Relaxed structures: TiSi3O8

One point defect at a time was put into TiSi3O8: O vacancy (site 3 of 3); Ti-on-Si antisite (site 2 of 2); H interstitial. The perfect cell has 36 atoms. Its lattice was held, and the atoms relaxed.

A neutral O vacancy (site 3 of 3) in TiSi3O8 (C2/m), 36-atom cell, relaxed in PBE (VASP):
35
Lattice="4.2435 4.3487 2.7798 4.4372 -4.2816 2.7798 4.3404 0.0336 -5.5596" pbc="T T T"
Si 6.464 2.23 -4.127
O 5.166 0.931 -4.036
O 7.315 -2.913 -2.779
O 5.647 -1.302 -2.782
Si 4.306 0.027 -2.78
O 7.368 1.389 -2.769
O 3.485 -0.842 -1.484
O 7.857 -0.834 -1.482
O 5.157 0.93 -1.513
O 9.565 0.896 -1.472
Si 6.552 -2.113 -1.394
Si 6.45 2.231 -1.428
O 7.706 3.523 -1.324
O 7.445 -2.924 0
O 5.812 -1.289 -0.014
Ti 4.362 0.087 0
Ti 8.671 0.073 -0.008
O 2.85 1.366 0.018
O 7.2 1.395 -0.019
O 5.54 3.01 0.031
O 5.286 -3.405 1.272
Si 2.238 -2.136 1.392
Si 6.557 -2.106 1.384
Si 6.473 2.217 1.393
O 3.494 -0.841 1.474
O 7.851 -0.832 1.483
O 5.195 0.906 1.501
O 9.55 0.9 1.47
Ti 4.489 -4.235 2.788
O 5.65 -1.3 2.751
Si 4.365 -0.005 2.774
Si 8.675 0.05 2.785
O 7.376 1.388 2.768
O 5.717 3.012 2.793
O 7.808 -0.792 4.113

A neutral Ti-on-Si antisite (site 2 of 2) in TiSi3O8 (C2/m), 36-atom cell, relaxed in PBE (VASP):
36
Lattice="4.2435 4.3487 2.7798 4.4372 -4.2816 2.7798 4.3404 0.0336 -5.5596" pbc="T T T"
O 5.195 0.906 -4.072
O 7.326 -2.902 -2.761
O 5.671 -1.272 -2.767
Si 4.355 0.03 -2.786
O 7.308 1.475 -2.779
O 3.51 -0.847 -1.495
O 5.191 0.922 -1.497
Si 6.528 -2.145 -1.369
O 7.774 -0.862 -1.38
O 9.569 0.995 -1.382
Si 6.432 2.261 -1.397
O 7.736 3.521 -1.298
O 7.454 -2.958 0.016
O 5.798 -1.331 0.033
O 10.115 -1.224 -0.012
Ti 0 0 0
Ti 4.382 0.029 -0.022
Ti 8.64 0.071 0.022
O 2.906 1.324 0.012
O 7.223 1.432 -0.033
O 5.567 3.059 -0.016
O 5.285 -3.42 1.298
Si 6.589 -2.16 1.397
Si 2.219 -2.141 1.39
O 3.452 -0.894 1.382
O 5.247 0.963 1.38
Si 2.122 2.174 1.39
Si 6.493 2.246 1.369
O 7.83 -0.822 1.497
O 9.511 0.947 1.495
O 5.713 -1.374 2.779
Ti 4.34 0.034 2.78
Si 8.666 0.07 2.786
O 7.35 1.373 2.767
O 5.695 3.003 2.761
O 7.826 -0.805 4.072

A neutral H interstitial in TiSi3O8 (C2/m), 36-atom cell, spin-polarized, relaxed in PBE (VASP):
37
Lattice="4.2435 4.3487 2.7798 4.4372 -4.2816 2.7798 4.3404 0.0336 -5.5596" pbc="T T T"
O 5.265 0.911 -4.059
O 7.301 -2.908 -2.799
O 5.641 -1.313 -2.805
Si 4.358 0.029 -2.798
O 7.482 1.479 -2.804
H 8.265 2.091 -2.774
O 3.483 -0.83 -1.508
O 7.834 -0.81 -1.534
O 5.243 0.912 -1.525
O 9.555 0.906 -1.532
Si 6.552 -2.102 -1.413
Si 6.384 2.291 -1.336
O 7.723 3.526 -1.31
O 7.5 -2.91 -0.032
O 5.839 -1.292 -0.025
O 10.157 -1.258 -0.017
Ti 4.359 0.041 -0.025
Ti 8.66 0.098 -0.019
O 2.891 1.372 -0.023
O 7.199 1.423 -0.018
O 5.528 3.023 0.012
O 5.317 -3.396 1.249
Si 6.617 -2.133 1.328
Si 6.478 2.207 1.395
O 3.488 -0.843 1.477
O 7.826 -0.8 1.48
O 5.22 0.875 1.495
O 9.542 0.941 1.478
O 5.664 -1.342 2.745
Ti 4.454 -4.18 2.764
Si 4.442 -0.113 2.753
Si 8.67 0.086 2.765
O 7.38 1.42 2.767
O 5.672 2.997 2.767
Si 6.54 -2.059 4.109
O 7.814 -0.787 4.058
Si 6.46 2.21 4.151
